Crystal record: InGa2Al2P5 (R3m)

This crystal was built from InGa2Al2Sb5 (R3m; itself made from InGa4Sb5 by substitution) by replacing Sb by P.

The geometry is from PBEsol (420 eV cutoff) under symmetry constraints. Single-point runs followed with r2SCAN. Values from the machine-learned potential PET-MAD-S 1.6 follow a separate relaxation.

Computing times, on virtual CPUs of a shared Intel Xeon (Granite Rapids) server
Method | k-points | One run
PBEsol | 7×7×7 | 2.1 min on 1 CPU
r2SCAN | 7×7×7 | 81 s on 1 CPU
PET-MAD-S 1.6 | n/a | under 1 s on 1 CPU
One run is the wall time to compute the 10-atom cell from scratch, at fixed geometry with those k-points, plus any analysis of its bands, orbitals and charges, which differs between methods.

The formation energy's elemental references include orthorhombic P.

Property | PBEsol | PET-MAD-S 1.6 | r2SCAN
Band gap (eV) | 1.05 | n/a | 1.45
Formation energy (eV/atom) | −0.416 | −0.557 | n/a
Volume per atom (Å³) | 21.26 | 21.42 | n/a
Bulk modulus (GPa) | n/a | 76 | n/a
Harmonic-mean electron mass (m_e) | 0.350 | n/a | 0.354
Harmonic-mean hole mass (m_e) | 0.31 | n/a | 0.35

In PBEsol the gap is indirect; the valence edge is mainly P p.

At 0 K, PET-MAD-S 1.6 finds no imaginary vibration in a supercell of 40 atoms.

data_InGa2Al2P5
_symmetry_space_group_name_H-M 'R3m'
_symmetry_Int_Tables_number 160
_cell_length_a 3.916
_cell_length_b 3.916
_cell_length_c 48.028
_cell_angle_alpha 90
_cell_angle_beta 90
_cell_angle_gamma 120
loop_
_atom_site_label
_atom_site_fract_x
_atom_site_fract_y
_atom_site_fract_z
Al1 0 0 0.0023
Al2 0 0 0.4009
Ga1 0 0 0.7993
Ga2 0 0 0.1974
In1 0 0 0.6003
P1 0 0 0.0517
P2 0 0 0.4502
P3 0 0 0.8484
P4 0 0 0.2462
P5 0 0 0.6532

Al has 4 P at 2.37 to 2.39 Å; In has 4 P at 2.47 to 2.54 Å; Ga has 4 P at 2.34 to 2.39 Å.